FeMnSe3 (Cmc21)

FeMnSe3 was built from FeCoSe3 (Cmc21) by replacing Co by Mn.

Method
The geometry is from PBEsol (GPAW, 650 eV cutoff) under symmetry constraints. Single-point runs followed with the hybrid HSE06 (VASP). Values from the machine-learned potential SevenNet-l3i5 follow a separate relaxation.

Computing times, on virtual CPUs of a shared Intel Xeon server
Method | k-points | One run
PBEsol (GPAW) | 9×6×9 | 8.6 min on 8 CPUs
r2SCAN (VASP) | 9×6×9 | not given
MS-B86bl (VASP) | 9×6×9 | not given
HSE06 (VASP) | 5×4×5 | not given
SevenNet-l3i5 | n/a | under 1 s on 1 CPU
One run is the wall time to compute the 10-atom cell from scratch, at fixed geometry with those k-points, plus any analysis of its bands, orbitals and charges, which differs between methods.

The formation energy's elemental references include antiferromagnetic fcc Mn. Bulk FeMnSe3 was computed with parallel spins. At its relaxed geometry under PBEsol, one antiparallel start ends within 15 meV per magnetic atom, so the true order is left open.

Structure
The crystal is orthorhombic (Cmc21). Its primitive cell in JSON:
{"lattice_angstrom": [[3.4802, 0.0, 0.0], [0.0, 0.0, 4.9248], [1.7401, -9.3187, 0.0]], "species": ["Fe", "Fe", "Mn", "Mn", "Se", "Se", "Se", "Se", "Se", "Se"], "fractional": [[0.3247, 0.5021, 0.3505], [0.6753, 0.0021, 0.6495], [0.0163, 0.5072, 0.9674], [0.9837, 0.0072, 0.0326], [0.129, 0.7251, 0.7421], [0.871, 0.2251, 0.2579], [0.2144, 0.2829, 0.5711], [0.7856, 0.7829, 0.4289], [0.4398, 0.7012, 0.1203], [0.5602, 0.2012, 0.8797]]}

Properties
Property | PBEsol | HSE06 | SevenNet-l3i5
Formation energy (eV/atom) | −0.337 | n/a | −0.338
Spin moment per atom (μB) | 0.43 | 0.75 | n/a
Volume per atom (Å³) | 15.97 | n/a | 16.62
Bulk modulus (GPa) | n/a | n/a | 90

It has no band gap in PBEsol, and the states at the Fermi level are mainly Mn d and Fe d.

Stability
At 0 K, SevenNet-l3i5 finds no imaginary vibration in a supercell of 80 atoms.